Crystal record: NiTa5Sb9 (P4/n)

The starting structure is that of Zr5NiSb9 (P4/n), with Zr replaced by Ta.

VASP relaxed the atoms and the lattice in PBE, with PBE PAW potentials (Ni_pv, Sb, Ta_pv), a 520 eV cutoff, Gaussian smearing of 0.1 eV and 3×3×3 k-points along the computed cell's own vectors. The spins are collinear and spin–orbit coupling is left out, so no moment has an orbital part. An atom's moment is the part within a sphere round it, so the atoms' moments needn't add up to the cell's.

Computing times, on virtual CPUs of a shared Intel Xeon server
Method | k-points | Work | Runs | Total CPU time
PBE (VASP) | 3×3×3 | 1 cell of 30 atoms, relaxed | 3 | 82 min
A total includes any relaxation, mostly from another method's geometry, and further runs for band edges, spin states, other properties or references, whose cells and meshes can differ.

The PBE formation energy is against the pure elements, each relaxed by the same method, and has no fitted corrections. In a test on known compounds, such values lay typically 0.05 eV per atom from measured enthalpies, and over 0.18 in one case of ten. It doesn't show whether the crystal is stable against other compounds.

Property | Method and value
Net spin moment of the 30-atom cell | PBE gives 0.00 μB
Formation energy | PBE gives −0.014 eV/atom
Volume | PBE gives 21.25 Å³ per atom

In PBE the state given has no atom with a moment of 0.1 μB or more, and no gap or one of under 0.1 eV. Its spins started with sizes of 1.5 μB on Ni. The crystal was first relaxed from a start with parallel spins, and one other pattern of signs was then tried at that geometry. That ended with much the same moments as the first. An order that wasn't tried may lie lower. The relaxation kept the symmetry of the atoms and their starting spins. Any distortions of under 0.02 Å were then averaged out.

The crystal is tetragonal, P4/n (No. 85, origin choice 1), with a = 8.713 Å, c = 8.398 Å. These and the sites are of the conventional cell, and the computed one has 30 atoms.

Element | Site | Position | Spin moment in PBE (μB)
Ni | 2a | 0, 0, 0 | 0.00
Sb | 8g | 0.2268, 0.4169, 0.0026 | 0.00
Sb | 2c | 0, 1/2, 0.3948 | 0.00
Sb | 8g | 0.0976, 0.1974, 0.6141 | 0.00
Ta | 2c | 1/2, 0, 0.2476 | 0.00
Ta | 8g | 0.1062, 0.2037, 0.2623 | 0.00